Relaxed structures: WMo4Ge10

In WMo4Ge10, one Ge atom in 30 (next to 5 Ge, 2 Mo and 3 W) was replaced by Si, As or Bi. All runs used one cell of 45 atoms, in which the atoms and the lattice relaxed.

Si substituting for Ge (next to 5 Ge, 2 Mo and 3 W) in WMo4Ge10 (Fmmm), 1 in 30, relaxed in r2SCAN:
{"group": "Fmm2", "cell": {"a": 14.071, "b": 23.454, "c": 8.174}, "sites": [["Ge", "4a", 0, 0, 0.0066], ["Ge", "8c", 0, 0.099, 0.5028], ["Ge", "8c", 0, 0.1, 0.828], ["Ge", "8c", 0, 0.2, 0.0053], ["Ge", "8c", 0, 0.2, 0.3286], ["Ge", "8d", 0.165, 0, 0.5033], ["Ge", "8d", 0.1668, 0, 0.8281], ["Ge", "16e", 0.1665, 0.0999, 0.0051], ["Ge", "16e", 0.1666, 0.2, 0.5051], ["Ge", "16e", 0.1666, 0.2, 0.8285], ["Ge", "16e", 0.1669, 0.1002, 0.3291], ["Mo", "8c", 0, 0.0993, 0.1684], ["Mo", "8c", 0, 0.1997, 0.6666], ["Mo", "16e", 0.1666, 0.1999, 0.1668], ["Mo", "16e", 0.1667, 0.1, 0.6668], ["Si", "4a", 0, 0, 0.3257], ["W", "4a", 0, 0, 0.6634], ["W", "8d", 0.1653, 0, 0.1683]]}

Si substituting for Ge (next to 5 Ge, 2 Mo and 3 W) in WMo4Ge10 (Fmmm), 1 in 30, relaxed in PBEsol:
{"group": "Fmm2", "cell": {"a": 13.983, "b": 23.306, "c": 8.172}, "sites": [["Ge", "4a", 0, 0, 0.0059], ["Ge", "8c", 0, 0.0992, 0.5023], ["Ge", "8c", 0, 0.1001, 0.8285], ["Ge", "8c", 0, 0.2, 0.0049], ["Ge", "8c", 0, 0.2, 0.3291], ["Ge", "8d", 0.1652, 0, 0.5029], ["Ge", "8d", 0.1668, 0, 0.8287], ["Ge", "16e", 0.1665, 0.1, 0.0046], ["Ge", "16e", 0.1666, 0.2001, 0.5046], ["Ge", "16e", 0.1666, 0.2, 0.829], ["Ge", "16e", 0.1669, 0.1003, 0.3295], ["Mo", "8c", 0, 0.0993, 0.1683], ["Mo", "8c", 0, 0.1998, 0.6665], ["Mo", "16e", 0.1666, 0.1999, 0.1668], ["Mo", "16e", 0.1667, 0.1, 0.6669], ["Si", "4a", 0, 0, 0.3264], ["W", "4a", 0, 0, 0.6634], ["W", "8d", 0.1654, 0, 0.1682]]}

As substituting for Ge (next to 5 Ge, 2 Mo and 3 W) in WMo4Ge10 (Fmmm), 1 in 30, relaxed in r2SCAN:
{"group": "Fmm2", "cell": {"a": 14.083, "b": 23.474, "c": 8.204}, "sites": [["As", "4a", 0, 0, 0.3257], ["Ge", "4a", 0, 0, 0.9984], ["Ge", "8c", 0, 0.1002, 0.8284], ["Ge", "8c", 0, 0.1012, 0.5059], ["Ge", "8c", 0, 0.2, 0.3282], ["Ge", "8c", 0, 0.2002, 0.0048], ["Ge", "8d", 0.1668, 0, 0.828], ["Ge", "8d", 0.1683, 0, 0.5057], ["Ge", "16e", 0.1665, 0.1002, 0.0048], ["Ge", "16e", 0.1666, 0.2001, 0.8284], ["Ge", "16e", 0.1667, 0.2002, 0.5052], ["Ge", "16e", 0.1671, 0.1004, 0.3292], ["Mo", "8c", 0, 0.0993, 0.1682], ["Mo", "8c", 0, 0.2001, 0.667], ["Mo", "16e", 0.1666, 0.1998, 0.1667], ["Mo", "16e", 0.1667, 0.0999, 0.6664], ["W", "4a", 0, 0, 0.6641], ["W", "8d", 0.1651, 0, 0.1681]]}

As substituting for Ge (next to 5 Ge, 2 Mo and 3 W) in WMo4Ge10 (Fmmm), 1 in 30, relaxed in PBEsol:
{"group": "Fmm2", "cell": {"a": 13.995, "b": 23.328, "c": 8.198}, "sites": [["As", "4a", 0, 0, 0.3265], ["Ge", "4a", 0, 0, 0.9986], ["Ge", "8c", 0, 0.1003, 0.8288], ["Ge", "8c", 0, 0.1012, 0.5053], ["Ge", "8c", 0, 0.2, 0.3286], ["Ge", "8c", 0, 0.2002, 0.0045], ["Ge", "8d", 0.1668, 0, 0.8285], ["Ge", "8d", 0.1682, 0, 0.5052], ["Ge", "16e", 0.1665, 0.1003, 0.0044], ["Ge", "16e", 0.1666, 0.2001, 0.8288], ["Ge", "16e", 0.1667, 0.2002, 0.5048], ["Ge", "16e", 0.1671, 0.1005, 0.3296], ["Mo", "8c", 0, 0.0993, 0.1681], ["Mo", "8c", 0, 0.2001, 0.667], ["Mo", "16e", 0.1666, 0.1998, 0.1666], ["Mo", "16e", 0.1667, 0.0999, 0.6664], ["W", "4a", 0, 0, 0.6642], ["W", "8d", 0.1651, 0, 0.1681]]}

Bi substituting for Ge (next to 5 Ge, 2 Mo and 3 W) in WMo4Ge10 (Fmmm), 1 in 30, relaxed in r2SCAN:
{"group": "Fmm2", "cell": {"a": 14.157, "b": 23.575, "c": 8.263}, "sites": [["Bi", "4a", 0, 0, 0.3354], ["Ge", "4a", 0, 0, 0.9971], ["Ge", "8c", 0, 0.1007, 0.8301], ["Ge", "8c", 0, 0.1044, 0.5119], ["Ge", "8c", 0, 0.2001, 0.3269], ["Ge", "8c", 0, 0.2009, 0.0037], ["Ge", "8d", 0.1667, 0, 0.8294], ["Ge", "8d", 0.1716, 0, 0.5104], ["Ge", "16e", 0.1668, 0.2004, 0.8275], ["Ge", "16e", 0.167, 0.1008, 0.0038], ["Ge", "16e", 0.167, 0.2004, 0.5051], ["Ge", "16e", 0.1672, 0.1007, 0.3273], ["Mo", "8c", 0, 0.1024, 0.1615], ["Mo", "8c", 0, 0.2007, 0.6676], ["Mo", "16e", 0.1666, 0.1004, 0.6659], ["Mo", "16e", 0.1668, 0.2, 0.1663], ["W", "4a", 0, 0, 0.6767], ["W", "8d", 0.1697, 0, 0.1623]]}

Bi substituting for Ge (next to 5 Ge, 2 Mo and 3 W) in WMo4Ge10 (Fmmm), 1 in 30, relaxed in PBEsol:
{"group": "Fmm2", "cell": {"a": 14.067, "b": 23.425, "c": 8.257}, "sites": [["Bi", "4a", 0, 0, 0.3355], ["Ge", "4a", 0, 0, 0.9972], ["Ge", "8c", 0, 0.1008, 0.8305], ["Ge", "8c", 0, 0.1044, 0.5114], ["Ge", "8c", 0, 0.2001, 0.3273], ["Ge", "8c", 0, 0.2009, 0.0033], ["Ge", "8d", 0.1667, 0, 0.8297], ["Ge", "8d", 0.1715, 0, 0.5098], ["Ge", "16e", 0.1668, 0.2004, 0.8279], ["Ge", "16e", 0.167, 0.2004, 0.5047], ["Ge", "16e", 0.167, 0.1009, 0.0034], ["Ge", "16e", 0.1671, 0.1008, 0.3278], ["Mo", "8c", 0, 0.1024, 0.1615], ["Mo", "8c", 0, 0.2008, 0.6676], ["Mo", "16e", 0.1666, 0.1004, 0.6659], ["Mo", "16e", 0.1668, 0.2, 0.1663], ["W", "4a", 0, 0, 0.6763], ["W", "8d", 0.1696, 0, 0.1624]]}
